Trigonal La2N from first principles

This crystal was derived from Y2N (P-3m1) by replacing Y by La.

We optimised the atoms and lattice with plane-wave r2SCAN in our DFT code, keeping the symmetry. For comparison we relaxed it with PBEsol (our DFT code).

Computing times, on virtual CPUs of a shared AMD EPYC server
Method | k-points | One run
r2SCAN (our DFT code) | 12×12×6 | 35 s on 1 CPU
PBEsol (our DFT code) | 12×12×6 | 26 s on 1 CPU
r2SCAN+rVV10 (VASP) | 12×12×6 | not given
HSE06 (our DFT code) | 10×10×5 | 44 s on 2 CPUs
RPA@r2SCAN (VASP) | n/a | not given
One run is the wall time to compute the 3-atom cell from scratch, at fixed geometry with those k-points, plus any analysis of its bands, orbitals and charges, which differs between methods. The RPA's time for a cell covers about twenty starts of its program, on the primitive cell and several k-meshes, which count as one run.

The plasma energy is the unscreened one, from the bands' slopes on the Fermi surface, which was sampled on a fine grid of its own, and not on the k-mesh. It is not the plasmon's energy, which is shifted by transitions between bands. Among metals that have been measured, Drude fits to optical data mostly come within 10% of such values for simple and noble metals. They are up to about 40% lower for transition metals and their compounds, and lower still for strongly correlated ones. The mean over directions is a root mean square. The resistivity is only the part that phonons cause in a perfect, ordered crystal, by the Boltzmann equation with harmonic phonons and no thermal expansion. In tests, half of 74 compounds measured 1.1 to 2 times r2SCAN's value, or 1.2 to 2.1 times PBEsol's, in part from their defects. A quarter measured more, carbides often several times as much, and a few about a third less than was computed. The mean over directions is the inverse of the mean conductivity, and is near a polycrystal's value.

The crystal is trigonal (P-3m1). Its primitive cell in fractional coordinates:
a, b, c = 3.683, 3.683, 6.768 Å; α, β, γ = 90°, 90°, 120°
N 0 0 0
La 0.3333 0.6667 0.2077
La 0.6667 0.3333 0.7923

Formation energy (eV/atom): r2SCAN gives −0.994, PBEsol gives −0.940
Volume per atom (Å³): r2SCAN gives 26.50, PBEsol gives 25.16
Resistivity from phonons at 300 K (mean over directions), in μΩ cm: PBEsol gives 33.2
Drude plasma energy (mean over directions), in eV: r2SCAN gives 3.56, PBEsol gives 3.61

It has no band gap in r2SCAN. It has none in HSE06 either.

At 0 K, r2SCAN finds an imaginary vibration in a supercell of 96 atoms, which may only come from too few k-points, though PBEsol finds no imaginary vibration in a supercell of 96 atoms. The RPA's numerical error is about 5 meV per atom in a crystal with a clear gap and 15 in one without, or at times three times that, so it doesn't resolve smaller differences. In RPA@r2SCAN (VASP), at the r2SCAN geometry, this crystal's formation energy from the elements is −0.829 eV/atom.